Relaxed structures: Ta2C

In Ta2C, every Ta atom was replaced by Sc or V. Each began in the structure of Ta2C, and the atoms and the lattice relaxed within its symmetry.

Ta2C (P-3m1), relaxed in optB88-vdW (SIESTA):
{"group": "P-3m1", "cell": {"a": 3.125, "c": 4.957}, "sites": [["C", "1a", 0, 0, 0], ["Ta", "2d", "1/3", "2/3", 0.2548]]}

V2C (P-3m1), relaxed in optB88-vdW (SIESTA):
{"group": "P-3m1", "cell": {"a": 2.896, "c": 4.518}, "sites": [["C", "1a", 0, 0, 0], ["V", "2d", "1/3", "2/3", 0.2558]]}

Sc2C (P-3m1), held on the lattice of Ta2C, relaxed in PBEsol (Quantum ESPRESSO):
{"group": "P-3m1", "cell": {"a": 3.094, "c": 4.919}, "sites": [["C", "1a", 0, 0, 0], ["Sc", "2d", "1/3", "2/3", 0.2421]]}

Sc2C (P-3m1), held on the lattice of Ta2C, relaxed in PBE (GPAW):
{"group": "P-3m1", "cell": {"a": 3.125, "c": 4.965}, "sites": [["C", "1a", 0, 0, 0], ["Sc", "2d", "1/3", "2/3", 0.241]]}
